Relaxed structures: BaNiRuGe2

One point defect at a time was put into BaNiRuGe2: Ge-on-Ni antisite; Ru-on-Ni antisite. The perfect cell has 25 atoms. Its lattice was held, and the atoms relaxed.

A neutral Ge-on-Ni antisite in BaNiRuGe2 (I-4m2), 25-atom cell, relaxed in r2SCAN:
{"group": "I-4", "cell": {"a": 9.064, "c": 12.673}, "sites": [["Ba", "2b", 0, 0, 0.5], ["Ba", "8g", 0.0967, 0.7006, 0.0016], ["Ge", "2c", 0, 0.5, 0.25], ["Ge", "4e", 0, 0, 0.15], ["Ge", "8g", 0.1002, 0.7006, 0.6504], ["Ge", "8g", 0.1071, 0.7144, 0.3582], ["Ni", "8g", 0.098, 0.2007, 0.7515], ["Ru", "2d", 0, 0.5, 0.75], ["Ru", "8g", 0.0992, 0.2021, 0.2496]]}

A neutral Ge-on-Ni antisite in BaNiRuGe2 (I-4m2), 25-atom cell, relaxed in PBEsol:
{"group": "I-4", "cell": {"a": 9.038, "c": 12.202}, "sites": [["Ba", "2b", 0, 0, 0.5], ["Ba", "8g", 0.0955, 0.7017, 0.0009], ["Ge", "2c", 0, 0.5, 0.25], ["Ge", "4e", 0, 0, 0.1482], ["Ge", "8g", 0.1006, 0.7013, 0.6469], ["Ge", "8g", 0.1072, 0.714, 0.3648], ["Ni", "8g", 0.0991, 0.2007, 0.7502], ["Ru", "2d", 0, 0.5, 0.75], ["Ru", "8g", 0.0984, 0.2048, 0.2501]]}

A neutral Ge-on-Ni antisite in BaNiRuGe2 (I-4m2), 25-atom cell, relaxed in r2SCAN+rVV10:
{"group": "I-4", "cell": {"a": 9.041, "c": 12.507}, "sites": [["Ba", "2b", 0, 0, 0.5], ["Ba", "8g", 0.0965, 0.7007, 0.0014], ["Ge", "2c", 0, 0.5, 0.25], ["Ge", "4e", 0, 0, 0.149], ["Ge", "8g", 0.1004, 0.7008, 0.6493], ["Ge", "8g", 0.107, 0.7142, 0.36], ["Ni", "8g", 0.0981, 0.2006, 0.7512], ["Ru", "2d", 0, 0.5, 0.75], ["Ru", "8g", 0.099, 0.2027, 0.2496]]}

A neutral Ru-on-Ni antisite in BaNiRuGe2 (I-4m2), 25-atom cell, relaxed in r2SCAN:
{"group": "I-4", "cell": {"a": 9.064, "c": 12.673}, "sites": [["Ba", "2b", 0, 0, 0.5], ["Ba", "8g", 0.0998, 0.6988, 0.0019], ["Ge", "4e", 0, 0, 0.148], ["Ge", "8g", 0.0978, 0.6995, 0.6495], ["Ge", "8g", 0.1028, 0.7034, 0.3469], ["Ni", "8g", 0.0993, 0.2024, 0.7526], ["Ru", "2c", 0, 0.5, 0.25], ["Ru", "2d", 0, 0.5, 0.75], ["Ru", "8g", 0.1013, 0.1932, 0.2503]]}

A neutral Ru-on-Ni antisite in BaNiRuGe2 (I-4m2), 25-atom cell, relaxed in PBEsol:
{"group": "I-4", "cell": {"a": 9.038, "c": 12.202}, "sites": [["Ba", "2b", 0, 0, 0.5], ["Ba", "8g", 0.0998, 0.6986, 0.0021], ["Ge", "4e", 0, 0, 0.1436], ["Ge", "8g", 0.0981, 0.6995, 0.6452], ["Ge", "8g", 0.1028, 0.7038, 0.3513], ["Ni", "8g", 0.0991, 0.2022, 0.7526], ["Ru", "2c", 0, 0.5, 0.25], ["Ru", "2d", 0, 0.5, 0.75], ["Ru", "8g", 0.1013, 0.1936, 0.2501]]}

A neutral Ru-on-Ni antisite in BaNiRuGe2 (I-4m2), 25-atom cell, relaxed in r2SCAN+rVV10:
{"group": "I-4", "cell": {"a": 9.041, "c": 12.507}, "sites": [["Ba", "2b", 0, 0, 0.5], ["Ba", "8g", 0.0998, 0.6988, 0.0019], ["Ge", "4e", 0, 0, 0.1466], ["Ge", "8g", 0.0979, 0.6995, 0.6481], ["Ge", "8g", 0.1028, 0.7036, 0.3484], ["Ni", "8g", 0.0993, 0.2024, 0.7526], ["Ru", "2c", 0, 0.5, 0.25], ["Ru", "2d", 0, 0.5, 0.75], ["Ru", "8g", 0.1013, 0.1933, 0.2503]]}
